Crystal record: WMoO6 (I4/mmm)

The starting structure is that of WO3 (Pm-3m), with 1/2 of the W replaced by Mo in one ordered arrangement.

How was it computed?
Quantum ESPRESSO relaxed the cell in PBEsol, with GBRV 1.5 ultrasoft PBEsol pseudopotentials, cutoffs of 50 Ry for the orbitals and 400 Ry for the density, and Gaussian smearing of 0.02 eV. That geometry also served for the hybrid HSE06@PBE (GPAW) and PBEsol+U (VASP; U = 3.5 eV on Mo d).

Computing times, on virtual CPUs of a shared server
Method | k-points | One run
PBEsol (Quantum ESPRESSO) | 5×5×5 | 3 min on 6 CPUs
PBEsol+U (VASP) | 5×5×5 | not given
LAK (VASP) | 5×5×5 | not given
HSE06@PBE (GPAW) | 3×3×3 | not given
One run is the wall time to compute the 16-atom cell from scratch, at fixed geometry with those k-points, plus any analysis of its bands, orbitals and charges, which differs between methods.

A machine-learned potential finds that this structure, once disturbed, distorts and gains at least 15 meV per atom. Spin-orbit coupling is left out of the properties listed below, though the crystal holds W.

Where are the atoms?
The crystal is tetragonal (I4/mmm). Its primitive cell in extended XYZ format, in Å:
16
Lattice="0 -5.3691 0 0 0 -5.3691 7.6094 -2.6845 2.6845" pbc="T T T"
O 3.83 -5.369 0
O 5.708 -4.015 -1.354
O 5.708 -4.015 1.354
O 3.779 -2.685 -2.685
O 5.708 -6.723 1.354
O 5.708 -6.723 -1.354
O 0 -2.685 -2.685
O 1.901 -1.33 -4.039
O 1.901 -1.33 -1.33
O 0 0 0
O 1.901 -4.039 -1.33
O 1.901 -4.039 -4.039
Mo 5.736 -2.685 -2.685
Mo 1.874 -5.369 0
W 5.686 -5.369 0
W 1.924 -2.685 -2.685

What does the calculation predict?
Property | Method and value
Band gap (eV) | PBEsol gives 0.23, HSE06@PBE gives 1.83, PBEsol+U gives 0.35
Formation energy (eV/atom) | PBEsol gives −2.041
Volume per atom (Å³) | PBEsol gives 13.71

The PBEsol gap is so narrow that the bands may be crossed or inverted.

What is known of its stability?
At 0 K, the machine-learned potential SevenNet-l3i5 finds it unstable, with imaginary vibration at the zone centre (down to 229i cm⁻¹).